Crystal record: Al2In2NP2As (Pm)

Al2In2NP2As was built from Ga4NP2As (Pm; itself made from GaAs by substitution) by replacing Ga by Al, then replacing 50% of the Al by In in an ordered pattern.

How was it computed?
r2SCAN: meta-GGA DFT (our DFT code), gave the structure
PBEsol: plane-wave DFT (our DFT code), relaxed for itself
MACE-MPA-0: machine-learned potential, relaxed for itself

Computing times, on virtual CPUs of a shared AMD EPYC server
Method | k-points | One run
r2SCAN (our DFT code) | 6×10×6 | 2 min on 1 CPU
r2SCAN (VASP) | 6×10×6 | not given
PBEsol (our DFT code) | 6×10×6 | 96 s on 1 CPU
TPSS (VASP) | 6×10×6 | not given
TPSSh (VASP) | 3×4×3 | not given
HSE06 (VASP) | 6×10×6 | not given
MACE-MPA-0 | n/a | under 1 s on 1 CPU
One run is the wall time to compute the 8-atom cell from scratch, at fixed geometry with those k-points, plus any analysis of its bands, orbitals and charges, which differs between methods. HSE06 (VASP) takes its exact exchange from every second k-point along each axis. Semilocal runs correct the energies, forces and stresses of TPSSh (VASP) for a coarse k-mesh, and a single run's time leaves them out.

The formation energy's elemental references include orthorhombic P. The hardness isn't simulated, but is estimated as 0.151 times the shear modulus, by Teter's empirical rule. In tests on known covalent crystals, that was typically within 20% of the measured hardness, and at times 50% off. It leaves out the hardening of real samples by alloying, dopants and other defects.

What does the calculation predict?
Property | r2SCAN | PBEsol | MACE-MPA-0
Formation energy (eV/atom) | −0.516 | −0.367 | −0.399
Volume per atom (Å³) | 20.56 | 20.38 | 20.98
Bulk modulus (GPa) | n/a | 82 | 79
Vickers hardness estimate (GPa) | n/a | 5.7 | 4.8
Shear modulus (GPa) | n/a | 38 | 32

It has no band gap in r2SCAN.

What is known of its stability?
At 0 K, r2SCAN finds no imaginary vibration at the zone centre. Its r2SCAN energy of mixing from Al4NP2As and In4NP2As in the Pm structure is −50 meV/atom.

Where are the atoms?
The crystal is monoclinic, Pm (No. 6), with a = 6.265 Å, b = 3.906 Å, c = 6.722 Å, β = 90.8°. Its sites are N 1b (0.140, 1/2, 0.144); P 1b (0.646, 1/2, 0.870), 1a (0.599, 0, 0.305); Al 1b (0.022, 1/2, 0.882), 1b (0.442, 1/2, 0.161); In 1a (0.013, 0, 0.290), 1a (0.528, 0, 0.670); As 1a (0.114, 0, 0.679).